Magnetic moments of Cd3FeGe2O8 (Pmc21)

The starting structure is that of Mg3FeSi2O8 (Pmc21), with Si replaced by Ge, and Mg replaced by Cd.

VASP relaxed the atoms and the lattice in PBE+U, with PBE PAW potentials (O, Fe_pv, Ge_d, Cd), a 520 eV cutoff, Gaussian smearing of 0.05 eV, U = 5.3 eV on Fe d and 4×4×2 k-points along the computed cell's own vectors. r2SCAN was run once at that geometry, with no U, from the same starting spins. The spins are collinear and spin–orbit coupling is left out, so no moment has an orbital part. An atom's moment is the part within a sphere round it, so the atoms' moments needn't add up to the cell's. In a test, such moments on V to Ni lay typically 0.2 to 0.4 μB from measured ordered moments. In a test, a search of spin orders like the one below ended with antiparallel spins for three in four known antiferromagnets, and with parallel ones for seven in eight ferromagnets.

Computing times, on virtual CPUs of a shared Intel Xeon server
Method | k-points | Work | Runs | Total CPU time
PBE+U (VASP) | 4×4×2 | 1 cell of 28 atoms, relaxed | 4 | 6.5 h
r2SCAN (VASP) | 4×4×2 | 1 cell of 28 atoms, fixed geometry | 1 | 1.8 h
A total includes any relaxation, mostly from another method's geometry, and further runs for band edges, spin states, other properties or references, whose cells and meshes can differ.

The PBE+U formation energy is against the pure elements, each relaxed by the same method but with no U on Fe. It includes the fitted corrections of Wang et al. (2021) that the Materials Project uses: −0.687 eV for each O and −2.256 eV for each Fe. In a test on known compounds, such values lay typically 0.05 eV per atom from measured enthalpies, and over 0.18 in one case of ten. It doesn't show whether the crystal is stable against other compounds.

The crystal is orthorhombic, Pmc21 (No. 26), with a = 6.578 Å, b = 5.251 Å, c = 11.135 Å. These and the sites are of the conventional cell, and the computed one has 28 atoms.

Element | Site | Position | Spin moment in PBE+U (μB) | Spin moment in r2SCAN (μB)
O | 4c | 0.2916, 0.5151, 0.3298 | 0.02 | 0.03
O | 4c | 0.2200, 0.0486, 0.1697 | 0.02 | 0.04
O | 2b | 1/2, 0.0168, 0.3926 | 0.01 | 0.02
O | 2a | 0, 0.5291, 0.0964 | 0.00 | 0.00
O | 2b | 1/2, 0.4474, 0.0504 | 0.02 | 0.03
O | 2a | 0, 0.0456, 0.9560 | 0.00 | 0.01
Fe | 2b | 1/2, 0.2393, 0.2197 | 3.76 | 3.73
Ge | 2b | 1/2, 0.6803, 0.3984 | 0.00 | 0.00
Ge | 2a | 0, 0.1932, 0.1030 | 0.01 | 0.01
Cd | 2a | 0, 0.7369, 0.2822 | 0.00 | 0.01
Cd | 4c | 0.2552, 0.2431, 0.5012 | 0.00 | 0.00

Net spin moment of the 28-atom cell: PBE+U gives 8.00 μB, r2SCAN gives 8.19 μB
Formation energy: PBE+U gives −1.768 eV/atom
Volume: PBE+U gives 13.74 Å³ per atom

In PBE+U the state given has parallel spins, and a gap at the computed k-points. Its spins started with sizes of 5 μB on Fe. The crystal was first relaxed from a start with parallel spins, and one other pattern of signs was then tried at that geometry. The first state is the one given. The other had antiparallel spins that cancel, and lay within 1 meV per atom of Fe of it, above or below. So small a difference leaves the true order open. The relaxation kept the symmetry of the atoms and their starting spins. Any distortions of under 0.02 Å were then averaged out.